Relaxed structures: Sc2GeS4

In Sc2GeS4, every Ge atom was replaced by Sn or Pb. Each began in the structure of Sc2GeS4, and the atoms and the lattice relaxed within its symmetry.

Sc2GeS4 (R-3m), relaxed in BEEF-vdW (VASP):
{"group": "R-3m", "cell": {"a": 3.619, "c": 45.869}, "sites": [["Ge", "3a", 0, 0, 0], ["S", "6c", 0, 0, 0.3037], ["S", "6c", 0, 0, 0.4382], ["Sc", "6c", 0, 0, 0.132]]}

Sc2GeS4 (R-3m), relaxed in LDA (SIESTA):
{"group": "R-3m", "cell": {"a": 3.511, "c": 41.329}, "sites": [["Ge", "3a", 0, 0, 0], ["S", "6c", 0, 0, 0.3001], ["S", "6c", 0, 0, 0.4321], ["Sc", "6c", 0, 0, 0.1297]]}

Sc2SnS4 (R-3m), relaxed in rVV10 (our DFT code):
{"group": "R-3m", "cell": {"a": 3.76, "c": 42.987}, "sites": [["S", "6c", 0, 0, 0.2988], ["S", "6c", 0, 0, 0.4368], ["Sc", "6c", 0, 0, 0.13], ["Sn", "3a", 0, 0, 0]]}

Sc2SnS4 (R-3m), relaxed in HSE06+D3(BJ) (our DFT code):
{"group": "R-3m", "cell": {"a": 3.646, "c": 42.344}, "sites": [["S", "6c", 0, 0, 0.2993], ["S", "6c", 0, 0, 0.4351], ["Sc", "6c", 0, 0, 0.13], ["Sn", "3a", 0, 0, 0]]}

Sc2PbS4 (R-3m), unstable to distortion according to a learned potential, relaxed in rVV10 (our DFT code):
{"group": "R-3m", "cell": {"a": 3.873, "c": 42.32}, "sites": [["Pb", "3a", 0, 0, 0], ["S", "6c", 0, 0, 0.2959], ["S", "6c", 0, 0, 0.4384], ["Sc", "6c", 0, 0, 0.1291]]}

Sc2PbS4 (R-3m), unstable to distortion according to a learned potential, relaxed in BEEF-vdW (VASP):
{"group": "R-3m", "cell": {"a": 3.873, "c": 45.456}, "sites": [["Pb", "3a", 0, 0, 0], ["S", "6c", 0, 0, 0.2989], ["S", "6c", 0, 0, 0.442], ["Sc", "6c", 0, 0, 0.1311]]}

Sc2PbS4 (R-3m), unstable to distortion according to a learned potential, relaxed in HSE06+D3(BJ) (our DFT code):
{"group": "R-3m", "cell": {"a": 3.725, "c": 42.029}, "sites": [["Pb", "3a", 0, 0, 0], ["S", "6c", 0, 0, 0.2971], ["S", "6c", 0, 0, 0.4361], ["Sc", "6c", 0, 0, 0.1297]]}

Sc2PbS4 (R-3m), unstable to distortion according to a learned potential, relaxed in LDA (SIESTA):
{"group": "R-3m", "cell": {"a": 3.741, "c": 40.881}, "sites": [["Pb", "3a", 0, 0, 0], ["S", "6c", 0, 0, 0.2946], ["S", "6c", 0, 0, 0.4361], ["Sc", "6c", 0, 0, 0.1291]]}

Sc2SnS4 (R-3m), held on the lattice of Sc2GeS4, relaxed in r2SCAN+D3(BJ) (our DFT code):
{"group": "R-3m", "cell": {"a": 3.557, "c": 43.34}, "sites": [["S", "6c", 0, 0, 0.2989], ["S", "6c", 0, 0, 0.4348], ["Sc", "6c", 0, 0, 0.1308], ["Sn", "3a", 0, 0, 0]]}

Sc2SnS4 (R-3m), held on the lattice of Sc2GeS4, relaxed in rVV10 (our DFT code):
{"group": "R-3m", "cell": {"a": 3.625, "c": 43.019}, "sites": [["S", "6c", 0, 0, 0.298], ["S", "6c", 0, 0, 0.435], ["Sc", "6c", 0, 0, 0.1307], ["Sn", "3a", 0, 0, 0]]}

Sc2SnS4 (R-3m), held on the lattice of Sc2GeS4, relaxed in HSE06+D3(BJ) (our DFT code):
{"group": "R-3m", "cell": {"a": 3.51, "c": 42.169}, "sites": [["S", "6c", 0, 0, 0.2981], ["S", "6c", 0, 0, 0.4333], ["Sc", "6c", 0, 0, 0.1305], ["Sn", "3a", 0, 0, 0]]}
